Relaxed structures: RbKBrI

One point defect at a time was put into RbKBrI: Rb-on-K antisite; Br-on-I antisite. The perfect cell has 28 atoms. Its lattice was held, and the atoms relaxed.

RbKBrI (R3m), relaxed in LDA (VASP):
{"group": "R3m", "cell": {"a": 4.759, "c": 23.494}, "sites": [["Br", "3a", 0, 0, 0.7458], ["I", "3a", 0, 0, 0.2542], ["K", "3a", 0, 0, 0.006], ["Rb", "3a", 0, 0, 0.4939]]}

A neutral Rb-on-K antisite in RbKBrI (R3m), 28-atom cell, relaxed in LDA (VASP):
{"group": "R3", "cell": {"a": 12.592, "c": 23.494}, "sites": [["Br", "3a", 0, 0, 0.746], ["Br", "9b", 0.046, 0.8088, 0.4125], ["Br", "9b", 0.1386, 0.4213, 0.7471], ["I", "3a", 0, 0, 0.2538], ["I", "9b", 0.0509, 0.8056, 0.9197], ["I", "9b", 0.1424, 0.4294, 0.2541], ["K", "9b", 0.0459, 0.8093, 0.6727], ["K", "9b", 0.1422, 0.4303, 0.0061], ["Rb", "3a", 0, 0, 0.0062], ["Rb", "3a", 0, 0, 0.4939], ["Rb", "9b", 0.0507, 0.8124, 0.1599], ["Rb", "9b", 0.1461, 0.4288, 0.4945]]}

A neutral Br-on-I antisite in RbKBrI (R3m), 28-atom cell, relaxed in LDA (VASP):
{"group": "R3", "cell": {"a": 12.592, "c": 23.494}, "sites": [["Br", "3a", 0, 0, 0.254], ["Br", "3a", 0, 0, 0.7458], ["Br", "9b", 0.0435, 0.8061, 0.4132], ["Br", "9b", 0.1397, 0.429, 0.7453], ["I", "9b", 0.0496, 0.8105, 0.9207], ["I", "9b", 0.1436, 0.4274, 0.2545], ["K", "3a", 0, 0, 0.0057], ["K", "9b", 0.0498, 0.8098, 0.6731], ["K", "9b", 0.1494, 0.4383, 0.0035], ["Rb", "3a", 0, 0, 0.4945], ["Rb", "9b", 0.0447, 0.8154, 0.1629], ["Rb", "9b", 0.1434, 0.4268, 0.4935]]}
